Relaxed structures from a DFT study of Zr on Ge's site in GeTe (R3m)

They can include metastable forms and reference structures, such as a clean host or a free molecule. Learned potentials proposed many of the starting structures, and made any amorphous part.

A periodic cell (Ge24Te25Zr, charge +2), relaxed in r2SCAN+rVV10:
50
Lattice="0 0 -10.8076 10.4285 6.0209 -3.6025 0 -12.0418 -3.6025" pbc="T T T"
Ge 8.307 -4.854 -14.419
Ge 10.39 -1.164 -14.414
Te 0.048 -9.685 -13.076
Te 2.105 -6.047 -12.95
Te 6.303 1.23 -12.961
Te 8.44 4.87 -12.998
Te 6.266 -6.032 -12.917
Te 4.197 -2.412 -12.946
Te 8.357 -2.407 -12.917
Ge 2.061 -3.642 -10.854
Ge 6.107 -3.559 -10.931
Ge 10.406 -3.621 -10.857
Ge 4.189 0.008 -10.86
Ge 8.298 -0.02 -10.855
Ge 4.141 -7.253 -10.84
Ge 6.215 3.586 -10.834
Ge 10.38 3.602 -10.818
Te 2.071 -1.152 -9.475
Te 2.099 -8.436 -9.302
Te 0.028 -4.807 -9.319
Te 4.172 -4.795 -9.345
Te 8.344 -4.803 -9.32
Te 6.249 -1.181 -9.346
Te 4.19 2.412 -9.316
Te 8.341 2.417 -9.317
Ge 10.403 1.048 -7.327
Ge 8.321 4.8 -7.288
Ge 2.08 -6.026 -7.233
Ge 6.254 -6.015 -7.239
Ge 4.194 -2.465 -7.211
Ge 8.311 -2.424 -7.249
Ge 2.081 1.194 -7.199
Ge 6.226 1.183 -7.24
Te 4.219 -7.201 -5.758
Te 0.016 -7.203 -5.737
Te 2.1 -3.605 -5.717
Te 6.283 -3.598 -5.715
Te 0.002 0 -5.694
Te 4.18 0.009 -5.697
Te 8.367 -0.014 -5.743
Te 6.265 3.612 -5.723
Ge 4.313 2.489 -3.78
Ge 2.109 -8.426 -3.655
Ge 4.133 -4.851 -3.653
Ge 2.064 -1.218 -3.656
Ge 6.25 -1.212 -3.626
Ge 8.35 2.397 -3.639
Te 2.099 1.21 -2.161
Te 0.014 -2.416 -2.12
Zr 0.033 0.01 -0.46

A periodic cell (Ge24Te25Zr), relaxed in r2SCAN+rVV10:
50
Lattice="0 0 -10.8076 10.4285 6.0209 -3.6025 0 -12.0418 -3.6025" pbc="T T T"
Te 8.317 -7.238 -16.569
Ge 8.322 -4.875 -14.465
Ge 10.405 -1.159 -14.434
Te 0.067 -9.643 -13.03
Te 2.117 -6.033 -12.976
Te 4.197 -2.4 -12.962
Te 6.266 -6.036 -12.913
Te 8.361 -2.417 -12.947
Te 6.271 1.198 -12.915
Ge 4.232 0.037 -10.964
Ge 4.149 -7.26 -10.878
Ge 2.07 -3.603 -10.864
Ge 6.161 -3.598 -10.905
Ge 8.306 0.009 -10.892
Ge 6.215 3.587 -10.851
Ge 10.376 3.629 -10.867
Te 4.182 -4.808 -9.35
Te 6.263 -1.171 -9.374
Te 2.115 -1.145 -9.427
Te 0.014 -12.032 -9.307
Te 2.088 -8.441 -9.297
Te 0.017 -4.781 -9.348
Te 8.385 -4.811 -9.314
Te 4.191 2.417 -9.316
Te 8.335 2.425 -9.311
Ge 8.392 4.842 -7.354
Ge 0.016 -9.629 -7.339
Ge 6.278 -6.073 -7.324
Ge 2.069 -6.028 -7.252
Ge 8.342 -2.428 -7.258
Ge 10.397 1.121 -7.303
Ge 2.121 1.223 -7.293
Ge 6.222 1.199 -7.28
Ge 4.203 -2.445 -7.238
Te 0.023 -7.209 -5.754
Te 4.174 -7.211 -5.712
Te 2.092 -3.59 -5.744
Te 6.294 -3.614 -5.745
Te 4.163 0.007 -5.695
Te 8.358 0.009 -5.746
Te 6.252 3.61 -5.705
Ge 2.14 -8.4 -3.751
Ge 2.097 -1.196 -3.75
Zr 10.361 5.978 -3.809
Ge 4.155 -4.855 -3.684
Ge 6.244 -1.217 -3.652
Ge 4.266 2.461 -3.738
Ge 8.314 2.464 -3.723
Te 0.029 -2.375 -2.118
Te 1.97 1.133 -2.12

A periodic cell (Ge24Te25Zr, charge +1, atomic moments summing to 0.6 μB), relaxed in r2SCAN+rVV10:
50
Lattice="0 0 -10.8076 10.4285 6.0209 -3.6025 0 -12.0418 -3.6025" pbc="T T T"
Ge 8.304 -4.864 -14.439
Ge 10.386 -1.17 -14.444
Te 0.054 -9.648 -13.06
Te 2.115 -6.031 -12.97
Te 4.199 -2.402 -12.964
Te 6.293 1.215 -12.966
Te 8.391 4.843 -12.977
Te 6.261 -6.026 -12.929
Te 8.358 -2.404 -12.942
Ge 4.149 -7.257 -10.859
Ge 2.07 -3.622 -10.854
Ge 6.136 -3.574 -10.921
Ge 4.185 0.002 -10.886
Ge 8.307 -0.011 -10.878
Ge 6.235 3.6 -10.849
Ge 10.37 3.607 -10.838
Te 2.091 -1.151 -9.458
Te 4.183 -4.801 -9.354
Te 6.261 -1.175 -9.369
Te 2.097 -8.428 -9.319
Te 0.024 -4.8 -9.343
Te 8.377 -4.792 -9.347
Te 4.195 2.421 -9.331
Te 8.341 2.417 -9.326
Zr 10.399 -6.026 -7.548
Ge 0.003 -9.624 -7.303
Ge 2.074 -6.022 -7.252
Ge 6.245 -6.044 -7.255
Ge 10.404 1.095 -7.307
Ge 6.221 1.197 -7.259
Ge 8.348 4.818 -7.295
Ge 4.185 -2.462 -7.245
Ge 8.33 -2.415 -7.246
Ge 2.095 1.208 -7.239
Te 0.023 -7.203 -5.753
Te 4.199 -7.205 -5.76
Te 2.101 -3.603 -5.744
Te 6.284 -3.602 -5.739
Te 0.01 0.006 -5.723
Te 4.182 0.006 -5.721
Te 8.364 0.006 -5.745
Te 6.267 3.617 -5.73
Ge 2.091 -8.415 -3.678
Ge 4.145 -4.843 -3.677
Ge 2.103 -1.215 -3.732
Ge 4.254 2.453 -3.748
Ge 6.251 -1.219 -3.648
Ge 8.323 2.417 -3.649
Te 0.054 -2.374 -2.157
Te 2.056 1.171 -2.18

A periodic cell (Ge24Te25Zr, charge +1, atomic moments summing to 0.5 μB), relaxed in r2SCAN+rVV10:
50
Lattice="0 0 -10.8076 10.4285 6.0209 -3.6025 0 -12.0418 -3.6025" pbc="T T T"
Ge 10.425 -1.318 -14.623
Ge 8.115 -4.696 -14.542
Te 0.072 -9.46 -13.073
Te 2.154 -6 -13.001
Te 6.295 -6.018 -13.002
Te 4.225 -2.4 -12.963
Te 8.374 -2.418 -13.039
Te 6.291 1.191 -12.992
Te 8.228 4.735 -13.037
Ge 4.258 0.021 -10.978
Ge 6.393 3.673 -11.033
Ge 4.192 -7.243 -10.894
Ge 2.071 -3.646 -10.938
Ge 6.328 -3.65 -10.862
Ge 8.359 0.007 -10.868
Te 2.284 -1.253 -9.475
Te 2.128 -8.412 -9.413
Te 0.052 -4.756 -9.356
Te 4.217 -4.831 -9.407
Te 6.322 -1.178 -9.398
Te 8.382 2.417 -9.398
Te 8.376 -4.828 -9.331
Te 4.132 2.369 -9.322
Te 10.399 5.988 -9.02
Zr 0.055 0.017 -8.203
Ge 6.198 -6.01 -7.362
Ge 4.075 -2.378 -7.427
Ge 2.098 -6.044 -7.293
Ge 0.008 -2.688 -7.334
Ge 8.324 -2.432 -7.332
Ge 6.269 1.211 -7.289
Ge 2.387 1.36 -7.347
Ge 8.333 4.795 -7.277
Ge 0.009 -9.649 -7.247
Te 0.052 -7.207 -5.756
Te 4.196 -7.211 -5.787
Te 2.109 -3.607 -5.838
Te 6.351 -3.626 -5.755
Te 4.22 0.004 -5.811
Te 8.365 0.03 -5.805
Te 6.262 3.601 -5.703
Ge 2.161 -8.393 -3.77
Ge 8.337 2.327 -3.758
Ge 0.01 -4.758 -3.653
Ge 4.197 -4.838 -3.663
Ge 6.254 -1.212 -3.687
Ge 4.149 2.38 -3.683
Ge 2.086 -1.21 -3.648
Te 0.014 -2.395 -2.125
Te 2.091 1.191 -2.118

A periodic cell (Ge24Te25Zr), relaxed in r2SCAN+rVV10:
50
Lattice="0 0 -10.8076 10.4285 6.0209 -3.6025 0 -12.0418 -3.6025" pbc="T T T"
Ge 8.362 -4.841 -14.502
Te -0.001 -9.654 -13.05
Te 2.095 -6.014 -12.971
Te 4.169 -2.374 -12.961
Te 8.369 -2.371 -12.974
Te 6.244 1.205 -12.96
Te 4.165 -9.594 -12.915
Te 6.261 -6 -12.944
Te 8.425 4.705 -12.723
Ge 0.018 -7.168 -10.878
Ge 4.193 -7.222 -10.919
Ge 6.114 -3.55 -10.915
Ge 4.115 0.004 -10.896
Ge 8.268 -0.004 -10.887
Ge 2.09 -3.611 -10.83
Ge 6.211 3.584 -10.815
Ge 10.421 3.569 -10.78
Te 8.484 -4.661 -9.578
Te 1.958 -1.09 -9.507
Te 2.143 -8.389 -9.366
Te 10.423 -1.16 -9.353
Te 6.194 -1.145 -9.363
Te 0.042 -12.004 -9.339
Te 6.28 -8.364 -9.317
Te 0.025 -4.826 -9.315
Te 4.163 -4.749 -9.339
Te 8.321 2.415 -9.297
Zr 10.031 -5.975 -7.553
Ge 0.032 -9.535 -7.515
Ge 4.145 -9.594 -7.267
Ge 6.943 -6.012 -7.325
Ge 8.338 -2.469 -7.257
Ge 10.406 1.056 -7.33
Ge 2.106 1.208 -7.285
Ge 8.321 4.786 -7.309
Ge 2.101 -6.046 -7.18
Ge 4.198 -2.483 -7.245
Ge 6.231 1.25 -7.247
Te 1.962 -10.797 -5.756
Te 4.169 -7.218 -5.667
Te 2.135 -3.607 -5.694
Te 6.297 -3.636 -5.738
Te 4.162 0.039 -5.714
Te 8.358 0.026 -5.738
Te 10.401 3.671 -5.726
Ge 2.253 -8.32 -3.845
Ge 4.177 -4.852 -3.706
Ge 2.06 -1.165 -3.664
Ge 6.229 -1.23 -3.678
Ge 8.329 2.313 -3.666

A periodic cell (Ge24Te25Zr), relaxed in r2SCAN+rVV10:
50
Lattice="0 0 -10.8076 10.4285 6.0209 -3.6025 0 -12.0418 -3.6025" pbc="T T T"
Ge 8.33 -4.87 -14.446
Te 0.045 -9.652 -13.003
Te 4.176 -9.618 -12.895
Te 2.103 -6.04 -12.943
Te 6.253 -6.039 -12.889
Te 4.188 -2.406 -12.938
Te 8.356 -2.422 -12.93
Te 6.256 1.201 -12.908
Te 8.324 4.777 -12.905
Ge 2.106 -10.824 -10.869
Ge 4.148 -7.26 -10.862
Ge 8.358 -7.2 -10.908
Ge 6.184 -3.619 -10.87
Ge 4.194 0.017 -10.907
Ge 8.297 -0.013 -10.852
Ge 0 -7.194 -10.822
Ge 2.076 -3.627 -10.823
Ge 6.207 3.58 -10.821
Ge 10.366 3.596 -10.805
Te 2.078 -1.145 -9.427
Te 0.009 -12.035 -9.29
Te 2.077 -8.442 -9.281
Te 6.251 -8.43 -9.291
Te 0.015 -4.802 -9.319
Te 4.18 -4.812 -9.314
Te 8.412 -4.794 -9.325
Te 6.247 -1.182 -9.346
Te 8.321 2.408 -9.283
Ge 0 -9.616 -7.388
Zr 10.305 -6.058 -7.411
Ge 4.226 -9.587 -7.279
Ge 6.389 -6.091 -7.295
Ge 10.394 1.081 -7.286
Ge 2.07 -6.038 -7.219
Ge 4.19 -2.467 -7.206
Ge 8.336 -2.439 -7.235
Ge 6.211 1.189 -7.235
Te 1.946 -10.867 -5.71
Te 0.008 -7.222 -5.736
Te 4.167 -7.215 -5.671
Te 2.082 -3.607 -5.707
Te 6.288 -3.627 -5.719
Te 4.149 0.002 -5.668
Te 8.346 -0.003 -5.726
Ge 2.168 -8.385 -3.751
Ge 4.159 -4.869 -3.663
Ge 2.09 -1.191 -3.674
Ge 8.304 2.413 -3.684
Ge 6.232 -1.226 -3.627
Te -0.001 -2.391 -2.087

A periodic cell (Ge24Te25Zr, atomic moments summing to 1.1 μB), relaxed in r2SCAN+rVV10:
50
Lattice="0 0 -10.8076 10.4285 6.0209 -3.6025 0 -12.0418 -3.6025" pbc="T T T"
Te 8.35 -7.21 -16.541
Ge 6.236 -8.431 -14.454
Ge 8.317 -4.834 -14.453
Ge 10.417 -1.152 -14.473
Te 0.05 -9.652 -13.043
Te 2.117 -6.024 -12.976
Te 4.199 -2.392 -12.969
Te 8.366 -2.389 -12.964
Te 4.196 -9.61 -12.937
Te 6.259 -6.01 -12.935
Te 6.269 1.215 -12.95
Ge 2.11 -10.818 -10.856
Ge 4.165 -7.239 -10.878
Ge 8.342 -7.21 -10.875
Ge 6.169 -3.57 -10.909
Ge 4.182 0.015 -10.892
Ge 8.318 0.022 -10.891
Ge 10.389 3.621 -10.854
Ge 2.082 -3.583 -10.842
Te 4.19 -4.79 -9.364
Te 8.418 -4.768 -9.381
Te 6.262 -1.163 -9.376
Te 2.086 -1.139 -9.441
Te 0.025 -12.019 -9.343
Te 2.101 -8.411 -9.331
Te 6.269 -8.412 -9.333
Te 0.022 -4.787 -9.346
Te 8.343 2.423 -9.331
Zr 10.313 -6.08 -7.519
Ge 0.007 -9.579 -7.377
Ge 4.19 -9.611 -7.295
Ge 4.202 -2.426 -7.272
Ge 10.414 1.122 -7.3
Ge 6.239 1.22 -7.274
Ge 2.076 -6.014 -7.248
Ge 6.29 -6.044 -7.242
Ge 8.359 -2.411 -7.236
Te 1.994 -10.881 -5.791
Te 0.022 -7.193 -5.766
Te 2.107 -3.586 -5.763
Te 8.371 0.019 -5.753
Te 4.177 -7.205 -5.746
Te 6.283 -3.594 -5.741
Te 4.19 0.017 -5.729
Ge 2.124 -1.206 -3.781
Ge 2.092 -8.409 -3.688
Ge 4.164 -4.83 -3.686
Ge 6.247 -1.201 -3.64
Ge 8.328 2.47 -3.637
Te 0.074 -2.351 -2.181

A periodic cell (Ge24Te25Zr, charge +2), relaxed in r2SCAN+rVV10:
50
Lattice="0 0 -10.8076 10.4285 6.0209 -3.6025 0 -12.0418 -3.6025" pbc="T T T"
Ge 10.424 -1.307 -14.603
Ge 8.114 -4.685 -14.52
Te 0.046 -9.455 -13.068
Te 8.242 4.744 -13.059
Te 2.151 -6.005 -12.998
Te 6.304 -6.008 -13.022
Te 4.217 -2.409 -12.959
Te 8.38 -2.41 -13.039
Te 6.289 1.186 -12.988
Ge 6.434 3.7 -11.064
Ge 4.257 0 -10.965
Ge 4.186 -7.239 -10.881
Ge 2.05 -3.657 -10.946
Ge 6.321 -3.649 -10.856
Ge 8.354 0.006 -10.872
Ge 10.426 -3.621 -10.847
Te 2.276 -1.276 -9.467
Te 2.132 -8.4 -9.403
Te 0.044 -4.768 -9.355
Te 4.213 -4.824 -9.41
Te 6.318 -1.18 -9.398
Te 8.391 2.421 -9.417
Te 8.377 -4.821 -9.339
Te 4.149 2.377 -9.345
Zr 0.063 0.021 -8.226
Ge 6.169 -5.99 -7.352
Ge 4.091 -2.385 -7.402
Ge 2.445 1.395 -7.36
Ge 2.087 -6.051 -7.269
Ge 0.014 -2.693 -7.31
Ge 8.302 -2.443 -7.347
Ge 6.268 1.195 -7.277
Ge 8.344 4.802 -7.248
Te 0.04 -7.207 -5.751
Te 4.188 -7.212 -5.784
Te 2.118 -3.601 -5.833
Te 6.336 -3.624 -5.756
Te 4.231 0 -5.801
Te 8.372 0.016 -5.806
Te 6.284 3.611 -5.75
Te 0.005 -0.01 -5.495
Ge 2.146 -8.383 -3.754
Ge 4.192 -4.839 -3.67
Ge 6.242 -1.214 -3.668
Ge 8.338 2.292 -3.746
Ge 4.107 2.354 -3.658
Ge 0.013 -4.766 -3.65
Ge 2.087 -1.222 -3.64
Te 0.024 -2.4 -2.132
Te 2.081 1.188 -2.127

A periodic cell (Ge24Te25Zr, atomic moments summing to 1.1 μB), relaxed in r2SCAN+rVV10:
50
Lattice="0 0 -10.8076 10.4285 6.0209 -3.6025 0 -12.0418 -3.6025" pbc="T T T"
Ge 8.129 -4.696 -14.569
Ge 10.424 -1.307 -14.626
Te 0.061 -9.461 -13.07
Te 2.155 -6.004 -13.003
Te 6.297 -6.013 -13
Te 8.392 -2.406 -13.033
Te 6.282 1.192 -12.981
Te 8.223 4.735 -13.034
Te 4.234 -2.406 -12.949
Ge 4.235 0.02 -10.974
Ge 6.386 3.671 -11.027
Ge 4.2 -7.245 -10.916
Ge 6.322 -3.657 -10.876
Ge 2.095 -3.644 -10.943
Ge 8.356 0 -10.887
Te 2.279 -1.264 -9.469
Te 2.123 -8.409 -9.411
Te 4.219 -4.832 -9.408
Te 6.32 -1.174 -9.403
Te 8.383 2.415 -9.394
Te 0.059 -4.753 -9.349
Te 8.374 -4.831 -9.336
Te 4.131 2.368 -9.295
Te 10.405 5.995 -8.974
Zr 0.068 0.022 -8.192
Ge 6.21 -6.036 -7.351
Ge 0.009 -2.678 -7.361
Ge 4.093 -2.382 -7.428
Ge 0.008 -9.666 -7.278
Ge 2.088 -6.033 -7.281
Ge 8.336 -2.408 -7.343
Ge 6.268 1.213 -7.312
Ge 2.367 1.349 -7.33
Ge 8.335 4.795 -7.28
Te 4.189 -7.222 -5.776
Te 2.127 -3.594 -5.831
Te 4.222 -0.002 -5.804
Te 8.366 0.03 -5.804
Te 0.052 -7.193 -5.74
Te 6.358 -3.619 -5.749
Te 6.26 3.599 -5.691
Ge 2.152 -8.41 -3.766
Ge 0.007 -4.763 -3.67
Ge 4.189 -4.836 -3.684
Ge 2.067 -1.203 -3.675
Ge 6.257 -1.223 -3.678
Ge 4.141 2.374 -3.695
Ge 8.323 2.354 -3.743
Te 0.013 -2.399 -2.129
Te 2.09 1.192 -2.118

A periodic cell (Ge24Te25Zr), relaxed in r2SCAN+rVV10:
50
Lattice="0 0 -10.8076 10.4285 6.0209 -3.6025 0 -12.0418 -3.6025" pbc="T T T"
Ge 8.124 -4.697 -14.562
Te 0.089 -9.47 -13.067
Te 2.157 -6.002 -13.001
Te 6.293 -6.027 -12.977
Te 4.227 -2.389 -12.964
Te 8.374 -2.42 -13.046
Te 6.289 1.197 -12.985
Te 8.215 4.729 -13.023
Ge 0.002 -7.352 -11.038
Ge 4.251 0.042 -10.989
Ge 6.358 3.657 -11.002
Ge 4.216 -7.251 -10.919
Ge 6.333 -3.655 -10.869
Ge 2.081 -3.628 -10.936
Ge 8.366 0.014 -10.86
Te 2.288 -1.233 -9.467
Te 2.131 -8.418 -9.423
Te 4.218 -4.839 -9.41
Te 0.063 -4.748 -9.356
Te 6.323 -1.173 -9.4
Te 8.366 2.42 -9.377
Te 8.369 -4.838 -9.336
Te 4.119 2.36 -9.299
Te 10.368 5.97 -8.976
Zr 0.045 0.009 -8.154
Ge 6.211 -6.027 -7.37
Ge 0.009 -2.684 -7.356
Ge 4.071 -2.364 -7.438
Ge 2.101 -6.042 -7.308
Ge 8.344 -2.429 -7.334
Ge 6.269 1.229 -7.316
Ge 2.343 1.335 -7.331
Ge 8.321 4.788 -7.314
Ge 0.018 -9.666 -7.247
Te 0.062 -7.209 -5.755
Te 4.195 -7.216 -5.78
Te 2.107 -3.605 -5.839
Te 6.364 -3.617 -5.755
Te 4.216 0.009 -5.818
Te 8.359 0.034 -5.808
Te 6.249 3.591 -5.663
Ge 2.177 -8.411 -3.781
Ge 8.33 2.348 -3.766
Ge 0.011 -4.754 -3.663
Ge 4.21 -4.834 -3.655
Ge 6.257 -1.205 -3.707
Ge 4.185 2.401 -3.71
Ge 2.074 -1.196 -3.646
Te 0.005 -2.398 -2.132
Te 2.099 1.196 -2.103

A periodic cell (Ge49Te50Zr, charge +2), relaxed in r2SCAN+rVV10:
100
Lattice="10.4285 -6.0209 -7.205 0 12.0418 -7.205 10.4285 6.0209 7.205" pbc="T T T"
Ge 10.445 3.566 -10.9
Ge 8.345 7.176 -10.866
Ge 12.546 7.177 -10.867
Te 10.438 -1.136 -9.413
Te 8.36 2.466 -9.412
Te 12.52 2.467 -9.416
Te 6.269 6.067 -9.399
Te 10.441 6.077 -9.379
Te 14.611 6.074 -9.395
Te 4.206 9.687 -9.398
Te 8.348 9.685 -9.375
Te 12.54 9.688 -9.378
Te 16.672 9.69 -9.401
Ge 10.446 1.147 -7.288
Ge 8.398 4.766 -7.284
Ge 12.488 4.765 -7.283
Ge 10.447 8.318 -7.288
Ge 6.289 8.367 -7.276
Ge 14.606 8.367 -7.283
Ge 4.21 11.993 -7.261
Ge 8.358 11.989 -7.239
Ge 12.539 11.988 -7.243
Te 10.435 -3.593 -5.948
Te 1.997 10.959 -5.896
Te 18.873 10.957 -5.888
Te 8.359 0.049 -5.808
Te 12.522 0.05 -5.805
Te 6.249 3.66 -5.79
Te 10.437 3.655 -5.803
Te 14.632 3.659 -5.793
Te 4.173 7.284 -5.806
Te 8.359 7.258 -5.805
Te 12.525 7.256 -5.807
Te 16.707 7.281 -5.81
Te 6.261 10.895 -5.782
Te 10.443 10.871 -5.772
Te 14.621 10.891 -5.785
Ge 4.381 2.453 -3.776
Ge 16.506 2.456 -3.785
Ge 10.446 13.025 -3.782
Ge 6.293 -1.265 -3.673
Ge 14.6 -1.259 -3.679
Ge 2.108 5.977 -3.685
Ge 10.444 5.971 -3.658
Ge 14.603 6.008 -3.656
Ge 18.785 5.978 -3.687
Ge 4.195 9.589 -3.683
Ge 8.356 9.56 -3.657
Ge 12.537 9.556 -3.655
Ge 16.698 9.583 -3.682
Ge 6.269 13.19 -3.684
Ge 14.622 13.188 -3.684
Ge 10.449 -1.201 -3.601
Ge 8.382 2.38 -3.633
Ge 12.509 2.38 -3.636
Ge 6.293 6.006 -3.649
Te 2.104 1.246 -2.18
Te 18.761 1.248 -2.182
Te 6.291 1.273 -2.191
Te 10.442 1.258 -2.161
Te 14.592 1.277 -2.196
Te 4.202 4.879 -2.211
Te 8.36 4.875 -2.184
Te 12.525 4.874 -2.189
Te 16.679 4.878 -2.217
Te 6.255 8.486 -2.178
Te 10.44 8.476 -2.174
Te 14.629 8.486 -2.176
Te 8.364 12.08 -2.224
Te 12.517 12.077 -2.223
Te 10.435 15.729 -2.151
Ge 16.676 -0.049 -0.06
Ge 2.128 3.62 -0.074
Ge 6.262 3.562 -0.063
Ge 14.634 3.565 -0.066
Ge 18.761 3.619 -0.079
Ge 4.19 7.175 -0.06
Ge 16.7 7.178 -0.057
Ge 6.295 10.789 -0.055
Ge 10.449 10.793 -0.077
Ge 14.598 10.789 -0.052
Ge 8.362 14.405 -0.066
Ge 12.527 14.408 -0.064
Ge 10.447 3.587 -0.032
Ge 8.36 7.177 -0.048
Ge 12.529 7.174 -0.046
Te 4.178 2.477 1.419
Te 8.342 2.484 1.421
Te 12.541 2.483 1.415
Te 16.701 2.474 1.416
Te 6.266 6.083 1.423
Te 10.437 6.08 1.427
Te 14.611 6.081 1.428
Te 8.382 9.682 1.417
Te 12.499 9.678 1.421
Te 10.438 13.307 1.411
Ge 8.32 4.744 3.54
Ge 12.566 4.742 3.544
Ge 10.441 8.381 3.56
Zr 10.42 6.122 6.675

A periodic cell (Ge49Te50Zr), relaxed in r2SCAN+rVV10:
100
Lattice="10.4285 -6.0209 -7.205 0 12.0418 -7.205 10.4285 6.0209 7.205" pbc="T T T"
Zr 10.415 6.022 -11.656
Ge 10.412 3.273 -10.879
Ge 8.084 7.382 -10.845
Ge 12.724 7.366 -10.833
Te 10.406 -1.184 -9.367
Te 8.292 2.434 -9.375
Te 12.519 2.431 -9.393
Te 6.225 6.075 -9.361
Te 14.583 6.075 -9.371
Te 8.309 9.698 -9.405
Te 12.5 9.685 -9.396
Te 4.144 9.7 -9.346
Te 16.674 9.693 -9.346
Te 10.37 6.032 -8.962
Ge 10.413 1.151 -7.256
Ge 8.295 4.716 -7.279
Ge 12.498 4.725 -7.268
Ge 6.258 8.372 -7.219
Ge 10.406 8.402 -7.184
Ge 14.567 8.373 -7.221
Ge 8.351 12.021 -7.18
Ge 12.475 12.021 -7.185
Te 10.425 -3.449 -5.819
Te 8.322 0.052 -5.785
Te 12.498 0.051 -5.789
Te 10.393 3.645 -5.777
Te 4.163 7.249 -5.78
Te 16.655 7.248 -5.784
Te 2.173 10.815 -5.816
Te 18.663 10.814 -5.831
Te 6.247 10.897 -5.753
Te 6.195 3.609 -5.696
Te 14.609 3.625 -5.729
Te 8.312 7.245 -5.734
Te 12.49 7.248 -5.743
Te 10.409 10.914 -5.691
Te 14.563 10.892 -5.746
Ge 10.416 -1.283 -3.75
Ge 8.345 2.349 -3.657
Ge 12.477 2.336 -3.651
Ge 4.106 9.621 -3.746
Ge 16.714 9.617 -3.735
Ge 6.21 -1.207 -3.627
Ge 14.612 -1.219 -3.624
Ge 4.137 2.346 -3.639
Ge 16.694 2.331 -3.638
Ge 2.08 5.912 -3.63
Ge 10.404 5.921 -3.595
Ge 18.742 5.921 -3.629
Ge 6.223 5.954 -3.638
Ge 14.597 5.953 -3.62
Ge 8.31 9.553 -3.621
Ge 12.506 9.554 -3.619
Ge 6.279 13.189 -3.623
Ge 14.545 13.195 -3.614
Ge 10.41 13.256 -3.599
Te 14.571 1.243 -2.167
Te 6.242 1.254 -2.163
Te 10.408 1.258 -2.17
Te 6.216 8.461 -2.167
Te 14.598 8.461 -2.168
Te 8.322 12.079 -2.155
Te 12.488 12.081 -2.151
Te 2.052 1.233 -2.116
Te 18.763 1.229 -2.128
Te 4.151 4.839 -2.147
Te 8.29 4.835 -2.135
Te 12.514 4.829 -2.129
Te 16.668 4.839 -2.149
Te 10.405 8.46 -2.136
Te 10.409 15.698 -2.128
Ge 4.196 -0.011 -0.075
Ge 16.622 -0.026 -0.054
Ge 2.126 3.561 -0.093
Ge 18.726 3.556 -0.064
Ge 10.403 3.537 -0.046
Ge 6.239 3.554 -0.021
Ge 14.559 3.573 -0.013
Ge 8.313 7.149 -0.033
Ge 12.498 7.148 -0.035
Ge 4.192 7.176 -0.027
Ge 16.643 7.175 -0.033
Ge 6.225 10.72 -0.035
Ge 10.416 10.691 -0.042
Ge 14.615 10.723 -0.028
Ge 8.329 14.359 -0.043
Ge 12.503 14.369 -0.043
Te 8.306 2.456 1.445
Te 12.495 2.457 1.446
Te 10.403 6.044 1.422
Te 8.322 9.645 1.446
Te 12.492 9.647 1.439
Te 4.088 2.421 1.497
Te 16.716 2.43 1.491
Te 6.241 6.046 1.462
Te 14.568 6.051 1.455
Te 10.414 13.29 1.475
Ge 8.348 4.776 3.621
Ge 12.479 4.784 3.62
Ge 10.414 8.324 3.588
